Relaxed structures: ScS

In ScS, one Sc atom in 16 was replaced by In or W. All runs used one cell of 32 atoms, in which the atoms and the lattice relaxed.

ScS (P63/mmc), relaxed in r2SCAN (our DFT code):
{"group": "P6_3/mmc", "cell": {"a": 3.641, "c": 12.372}, "sites": [["S", "2a", 0, 0, 0], ["S", "2c", "1/3", "2/3", 0.25], ["Sc", "4f", "1/3", "2/3", 0.6164]]}

ScS (P63/mmc), relaxed in PBEsol (our DFT code):
{"group": "P6_3/mmc", "cell": {"a": 3.591, "c": 12.271}, "sites": [["S", "2a", 0, 0, 0], ["S", "2d", "1/3", "2/3", 0.75], ["Sc", "4f", "1/3", "2/3", 0.1163]]}

ScS (P63/mmc), relaxed in SOGGA (VASP):
{"group": "P6_3/mmc", "cell": {"a": 3.578, "c": 12.271}, "sites": [["S", "2a", 0, 0, 0], ["S", "2d", "1/3", "2/3", 0.75], ["Sc", "4f", "1/3", "2/3", 0.1163]]}

ScS (P63/mmc), relaxed in r2SCAN+rVV10 (our DFT code):
{"group": "P6_3/mmc", "cell": {"a": 3.628, "c": 12.342}, "sites": [["S", "2a", 0, 0, 0], ["S", "2c", "1/3", "2/3", 0.25], ["Sc", "4f", "1/3", "2/3", 0.6164]]}

ScS (P63/mmc), relaxed in HSE06 (our DFT code):
{"group": "P6_3/mmc", "cell": {"a": 3.618, "c": 12.362}, "sites": [["S", "2a", 0, 0, 0], ["S", "2d", "1/3", "2/3", 0.75], ["Sc", "4f", "1/3", "2/3", 0.1161]]}

In substituting for Sc in ScS (P63/mmc), 1 in 16, relaxed in r2SCAN (our DFT code):
{"group": "P3m1", "cell": {"a": 7.34, "c": 12.533}, "sites": [["In", "1a", 0, 0, 0.6323], ["S", "1a", 0, 0, 0.2497], ["S", "1b", "1/3", "2/3", 0.0056], ["S", "1b", "1/3", "2/3", 0.4999], ["S", "1c", "2/3", "1/3", 0.7489], ["S", "3d", 0.0015, 0.5007, 0.2468], ["S", "3d", 0.1779, 0.3558, 0.7605], ["S", "3d", 0.3326, 0.1663, 0.0002], ["S", "3d", 0.3437, 0.1718, 0.4918], ["Sc", "1a", 0, 0, 0.8848], ["Sc", "1c", "2/3", "1/3", 0.1144], ["Sc", "1c", "2/3", "1/3", 0.3704], ["Sc", "3d", 0.0041, 0.502, 0.8864], ["Sc", "3d", 0.0047, 0.5023, 0.6149], ["Sc", "3d", 0.1645, 0.3289, 0.117], ["Sc", "3d", 0.1715, 0.3431, 0.3805]]}

In substituting for Sc in ScS (P63/mmc), 1 in 16, relaxed in PBEsol (our DFT code):
{"group": "P3m1", "cell": {"a": 7.226, "c": 12.449}, "sites": [["In", "1a", 0, 0, 0.6352], ["S", "1a", 0, 0, 0.2491], ["S", "1b", "1/3", "2/3", 0.0047], ["S", "1b", "1/3", "2/3", 0.4992], ["S", "1c", "2/3", "1/3", 0.7489], ["S", "3d", 0.0007, 0.5003, 0.2469], ["S", "3d", 0.1784, 0.3569, 0.7598], ["S", "3d", 0.3325, 0.1663, 0.0004], ["S", "3d", 0.3386, 0.1693, 0.4929], ["Sc", "1a", 0, 0, 0.8852], ["Sc", "1c", "2/3", "1/3", 0.1145], ["Sc", "1c", "2/3", "1/3", 0.3724], ["Sc", "3d", 0.0018, 0.5009, 0.6143], ["Sc", "3d", 0.0028, 0.5014, 0.8865], ["Sc", "3d", 0.1649, 0.3299, 0.1165], ["Sc", "3d", 0.1703, 0.3406, 0.3797]]}

In substituting for Sc in ScS (P63/mmc), 1 in 16, relaxed in SOGGA (VASP):
{"group": "P3m1", "cell": {"a": 7.193, "c": 12.446}, "sites": [["In", "1a", 0, 0, 0.6362], ["S", "1a", 0, 0, 0.2489], ["S", "1b", "1/3", "2/3", 0.0042], ["S", "1b", "1/3", "2/3", 0.499], ["S", "1c", "2/3", "1/3", 0.7489], ["S", "3d", 0.0002, 0.5001, 0.247], ["S", "3d", 0.1783, 0.3565, 0.7591], ["S", "3d", 0.3325, 0.1662, 0.0004], ["S", "3d", 0.3359, 0.1679, 0.4936], ["Sc", "1a", 0, 0, 0.8852], ["Sc", "1c", "2/3", "1/3", 0.1146], ["Sc", "1c", "2/3", "1/3", 0.3735], ["Sc", "3d", 0.0012, 0.5006, 0.6142], ["Sc", "3d", 0.0021, 0.501, 0.8863], ["Sc", "3d", 0.1651, 0.3302, 0.1165], ["Sc", "3d", 0.1701, 0.3401, 0.3794]]}

In substituting for Sc in ScS (P63/mmc), 1 in 16, relaxed in r2SCAN+rVV10 (our DFT code):
{"group": "P3m1", "cell": {"a": 7.311, "c": 12.504}, "sites": [["In", "1a", 0, 0, 0.6328], ["S", "1a", 0, 0, 0.2496], ["S", "1b", "1/3", "2/3", 0.0054], ["S", "1b", "1/3", "2/3", 0.4997], ["S", "1c", "2/3", "1/3", 0.7489], ["S", "3d", 0.0013, 0.5006, 0.2469], ["S", "3d", 0.1778, 0.3556, 0.7601], ["S", "3d", 0.3325, 0.1663, 0.0002], ["S", "3d", 0.342, 0.171, 0.4923], ["Sc", "1a", 0, 0, 0.8845], ["Sc", "1c", "2/3", "1/3", 0.1145], ["Sc", "1c", "2/3", "1/3", 0.371], ["Sc", "3d", 0.0037, 0.5019, 0.8863], ["Sc", "3d", 0.0038, 0.5019, 0.6149], ["Sc", "3d", 0.1646, 0.3292, 0.1169], ["Sc", "3d", 0.1711, 0.3423, 0.3802]]}

In substituting for Sc in ScS (P63/mmc), 1 in 16, relaxed in HSE06 (our DFT code):
{"group": "P3m1", "cell": {"a": 7.304, "c": 12.533}, "sites": [["In", "1a", 0, 0, 0.6306], ["S", "1a", 0, 0, 0.2502], ["S", "1b", "1/3", "2/3", 0.0065], ["S", "1b", "1/3", "2/3", 0.5006], ["S", "1c", "2/3", "1/3", 0.7488], ["S", "3d", 0.0023, 0.5011, 0.2464], ["S", "3d", 0.1778, 0.3556, 0.7619], ["S", "3d", 0.3328, 0.1664, 0.0002], ["S", "3d", 0.3477, 0.1738, 0.4899], ["Sc", "1a", 0, 0, 0.8863], ["Sc", "1c", "2/3", "1/3", 0.1136], ["Sc", "1c", "2/3", "1/3", 0.368], ["Sc", "3d", 0.004, 0.502, 0.8872], ["Sc", "3d", 0.0087, 0.5044, 0.6143], ["Sc", "3d", 0.1637, 0.3274, 0.1169], ["Sc", "3d", 0.1738, 0.3476, 0.3817]]}

W substituting for Sc in ScS (P63/mmc), 1 in 16, relaxed in r2SCAN (our DFT code):
32
Lattice="7.2626 -0.01 -0.0106 -3.6399 6.3045 0 -0.0179 -0.0103 12.2692" pbc="T T T"
S 1.785 3.145 0.005
Sc 1.815 1.041 1.439
Sc 5.432 1.047 1.426
Sc -0.021 4.223 1.439
Sc 3.614 4.201 1.439
S -0.006 2.111 3.081
S 3.618 2.107 3.096
S -1.839 5.255 3.1
S 1.803 5.251 3.096
Sc 1.802 1.066 4.728
Sc -0.007 4.199 4.728
Sc 3.593 4.189 4.71
Sc 5.466 1.067 4.766
S 0.019 0.007 6.14
S 3.628 0.006 6.143
S -1.816 3.184 6.14
S 1.723 3.109 6.301
W -0.26 1.964 7.567
Sc 3.734 2.093 7.577
Sc -1.84 5.255 7.563
Sc 1.849 5.359 7.577
S 1.729 1.066 9.13
S -0.044 4.136 9.13
S 5.405 1.032 9.223
S 3.62 4.204 9.196
Sc -0.039 2.091 10.786
Sc 3.572 2.094 10.821
Sc 1.769 5.218 10.821
Sc -1.843 5.253 10.825
S 3.605 -0.007 12.256
S 7.23 -0.014 12.254
S 5.412 3.135 12.254

W substituting for Sc in ScS (P63/mmc), 1 in 16, relaxed in PBEsol (our DFT code):
32
Lattice="7.1728 -0.0037 -0.0032 -3.5896 6.2173 0 -0.0053 -0.0031 12.1478" pbc="T T T"
S 1.772 3.108 0.012
Sc 1.789 1.029 1.427
Sc 5.366 1.038 1.418
Sc 3.574 4.149 1.428
Sc -0.02 4.163 1.427
S -0.005 2.082 3.052
S 3.57 2.08 3.071
S -1.813 5.183 3.078
S 1.78 5.18 3.071
Sc 1.769 1.068 4.708
Sc 5.396 1.056 4.717
Sc 0.004 4.126 4.708
Sc 3.543 4.131 4.688
S 0.011 0.002 6.079
S 3.583 0.009 6.086
S -1.798 3.136 6.079
S 1.719 3.078 6.245
W -0.182 1.98 7.449
Sc 3.672 2.073 7.5
Sc -1.81 5.185 7.485
Sc 1.826 5.271 7.5
S 1.717 1.067 9.039
S -0.023 4.082 9.039
S 5.377 1.045 9.118
S 3.588 4.157 9.105
Sc -0.017 2.075 10.701
Sc 3.549 2.08 10.718
Sc -1.806 5.187 10.718
Sc 1.77 5.161 10.718
S 3.574 0.003 12.137
S 7.154 -0.002 12.142
S 5.359 3.107 12.142

W substituting for Sc in ScS (P63/mmc), 1 in 16, relaxed in SOGGA (VASP):
32
Lattice="7.1471 -0.0034 -0.0038 -3.5765 6.1947 0 -0.0063 -0.0036 12.1443" pbc="T T T"
S 1.765 3.096 0.014
Sc 1.783 1.023 1.427
Sc 5.348 1.035 1.417
Sc -0.021 4.149 1.427
Sc 3.562 4.134 1.429
S -0.004 2.075 3.05
S 3.558 2.072 3.069
S -1.808 5.164 3.08
S 1.775 5.161 3.069
Sc 1.766 1.067 4.704
Sc 5.376 1.051 4.713
Sc 0.008 4.112 4.704
Sc 3.525 4.112 4.69
S 0.013 0.004 6.075
S 3.57 0.009 6.084
S -1.789 3.125 6.075
S 1.709 3.064 6.253
W -0.189 1.969 7.453
Sc 3.664 2.065 7.498
Sc -1.803 5.166 7.482
Sc 1.821 5.256 7.498
S 1.707 1.065 9.033
S -0.023 4.062 9.033
S 5.356 1.04 9.119
S 3.576 4.142 9.101
Sc -0.017 2.068 10.699
Sc 3.533 2.072 10.713
Sc 1.762 5.14 10.713
Sc -1.798 5.169 10.713
S 3.561 0.003 12.133
S 7.127 -0.004 12.136
S 5.338 3.096 12.136

W substituting for Sc in ScS (P63/mmc), 1 in 16, relaxed in r2SCAN+rVV10 (our DFT code):
32
Lattice="7.2375 -0.0095 -0.0095 -3.627 6.2821 0 -0.016 -0.0092 12.2431" pbc="T T T"
S 1.779 3.134 0.007
Sc 1.808 1.037 1.437
Sc 5.414 1.045 1.424
Sc -0.022 4.207 1.437
Sc 3.603 4.187 1.437
S -0.005 2.104 3.075
S 3.605 2.099 3.089
S -1.833 5.237 3.095
S 1.796 5.233 3.089
Sc 1.796 1.065 4.72
Sc -0.005 4.183 4.72
Sc 3.578 4.172 4.704
Sc 5.446 1.063 4.752
S 0.018 0.007 6.125
S 3.615 0.006 6.131
S -1.81 3.172 6.125
S 1.72 3.1 6.289
W -0.249 1.963 7.549
Sc -1.833 5.237 7.547
Sc 3.719 2.086 7.562
Sc 1.842 5.337 7.562
S 1.725 1.064 9.111
S -0.04 4.122 9.111
S 5.389 1.03 9.205
S 3.609 4.19 9.177
Sc -0.037 2.086 10.766
Sc 3.563 2.088 10.798
Sc -1.834 5.236 10.801
Sc 1.765 5.201 10.798
S 3.595 -0.006 12.231
S 7.207 -0.013 12.229
S 5.395 3.126 12.229

W substituting for Sc in ScS (P63/mmc), 1 in 16, relaxed in HSE06 (our DFT code):
32
Lattice="7.2141 -0.0065 -0.0215 -3.6127 6.2574 0 -0.0362 -0.0209 12.2904" pbc="T T T"
S 1.766 3.118 0.006
Sc 1.814 1.018 1.432
Sc 5.385 1.036 1.409
Sc -0.029 4.209 1.432
Sc 3.594 4.174 1.436
S -0.006 2.095 3.075
S 3.595 2.094 3.09
S -1.831 5.213 3.11
S 1.794 5.214 3.09
Sc 1.804 1.061 4.715
Sc 3.55 4.148 4.707
Sc 0.004 4.18 4.715
Sc 5.418 1.055 4.765
S 0.028 0.017 6.14
S 3.602 0.006 6.149
S -1.789 3.163 6.14
S 1.695 3.077 6.336
W -0.306 1.922 7.643
Sc 3.734 2.078 7.579
Sc -1.829 5.214 7.568
Sc 1.85 5.342 7.579
S 1.691 1.054 9.131
S -0.059 4.085 9.131
S 3.589 4.17 9.21
S 5.324 1.001 9.26
Sc -0.064 2.062 10.797
Sc 3.519 2.055 10.836
Sc -1.835 5.211 10.844
Sc 1.721 5.168 10.836
S 3.562 -0.017 12.269
S 7.159 -0.025 12.257
S 5.353 3.103 12.257
